Computed properties of MgHg5SeTe5 (Cm)

The starting structure is that of HgTe (F-43m), with 1/6 of the Te replaced by Se and 1/6 of the Hg replaced by Mg in one ordered arrangement.

Our DFT code relaxed the cell in r2SCAN, with our DFT code's soft PAW datasets, plane waves to 500 eV, Gaussian smearing of 0.02 eV. A copy was also relaxed with PBEsol (our DFT code), the machine-learned potential PET-OMat-S and the hybrid HSE06 (our DFT code).

Computing times, on virtual CPUs of a shared AMD EPYC server
Method | k-points | One run
r2SCAN (our DFT code) | 6×3×6 | 2.5 min on 2 CPUs
r2SCAN (VASP) | 6×3×6 | not given
PBEsol (our DFT code) | 6×3×6 | 2.6 min on 2 CPUs
MS1 (VASP) | 6×3×6 | not given
r2SCAN+D3(BJ) (our DFT code) | 6×3×6 | 1.7 min on 2 CPUs
HSE06 (our DFT code) | 3×2×3 | 2.2 min on 2 CPUs
PET-OMat-S | n/a | under 1 s on 1 CPU
One run is the wall time to compute the 12-atom cell from scratch, at fixed geometry with those k-points, plus any analysis of its bands, orbitals and charges, which differs between methods. Semilocal runs correct the energies, forces and stresses of HSE06 (our DFT code) for a coarse k-mesh, and a single run's time leaves them out.

The crystal is monoclinic (Cm). Its primitive cell in POSCAR format:
MgHg5SeTe5
1.0
0 4.6037 0
2.1021 0 -8.9431
-9.9372 -2.3019 0.0113
Mg Se Te Hg
1 1 5 5
Direct
0.9947 0.0152 0.9895
0.918 0.2071 0.8361
0.2493 0.8783 0.4987
0.5831 0.5351 0.1663
0.919 0.7142 0.8379
0.2544 0.3713 0.5088
0.5765 0.0422 0.153
0.3337 0.6687 0.6673
0.6628 0.8345 0.3255
0.6694 0.3267 0.3388
0.9977 0.4913 0.9953
0.3414 0.1654 0.6828

Mg has 1 Se at 2.58 and 3 Te at 2.80 to 2.83 Å.

Property | Method and value
Formation energy (eV/atom) | r2SCAN gives −0.353, PBEsol gives −0.272, PET-OMat-S gives −0.289, HSE06 gives −0.417
Bulk modulus (GPa) | PBEsol gives 42, PET-OMat-S gives 33
Shear modulus (GPa) | PBEsol gives 14, PET-OMat-S gives 13

At 0 K, PBEsol finds no imaginary vibration at the zone centre.